Relaxed structures: Al2O3

In Al2O3, one Al atom in 16 was replaced by Si, Zr or Lu. All runs used one cell of 40 atoms, in which the atoms and the lattice relaxed.

Si substituting for Al in Al2O3 (R-3c), 1 in 16, spin-polarized, relaxed in PBE (ABINIT):
{"group": "R3", "cell": {"a": 9.644, "c": 13.241}, "sites": [["Al", "3a", 0, 0, 0.1548], ["Al", "3a", 0, 0, 0.6486], ["Al", "3a", 0, 0, 0.8517], ["Al", "9b", 0.0004, 0.4988, 0.8516], ["Al", "9b", 0.001, 0.498, 0.645], ["Al", "9b", 0.1661, 0.8319, 0.6864], ["Al", "9b", 0.1668, 0.3365, 0.4839], ["O", "9b", 0.0004, 0.847, 0.7507], ["O", "9b", 0.0011, 0.6551, 0.2507], ["O", "9b", 0.0148, 0.1804, 0.5835], ["O", "9b", 0.0152, 0.338, 0.08], ["O", "9b", 0.0172, 0.8329, 0.0818], ["O", "9b", 0.1665, 0.0064, 0.2403], ["O", "9b", 0.1696, 0.4866, 0.583], ["O", "9b", 0.1707, 0.6782, 0.0878], ["Si", "3a", 0, 0, 0.3708]]}

Zr substituting for Al in Al2O3 (R-3c), 1 in 16, spin-polarized, relaxed in PBE (ABINIT):
{"group": "R3", "cell": {"a": 9.744, "c": 13.236}, "sites": [["Al", "3a", 0, 0, 0.1455], ["Al", "3a", 0, 0, 0.6476], ["Al", "3a", 0, 0, 0.8507], ["Al", "9b", 0.0002, 0.5011, 0.3529], ["Al", "9b", 0.0025, 0.5035, 0.8529], ["Al", "9b", 0.0072, 0.5031, 0.6478], ["Al", "9b", 0.1693, 0.3396, 0.4828], ["O", "9b", 0.0022, 0.8503, 0.7499], ["O", "9b", 0.0111, 0.8368, 0.0822], ["O", "9b", 0.0138, 0.1791, 0.5809], ["O", "9b", 0.0143, 0.3355, 0.0807], ["O", "9b", 0.0152, 0.6794, 0.5859], ["O", "9b", 0.1439, 0.6819, 0.0883], ["O", "9b", 0.1619, 0.0044, 0.2449], ["O", "9b", 0.1688, 0.4868, 0.5821], ["Zr", "3a", 0, 0, 0.363]]}
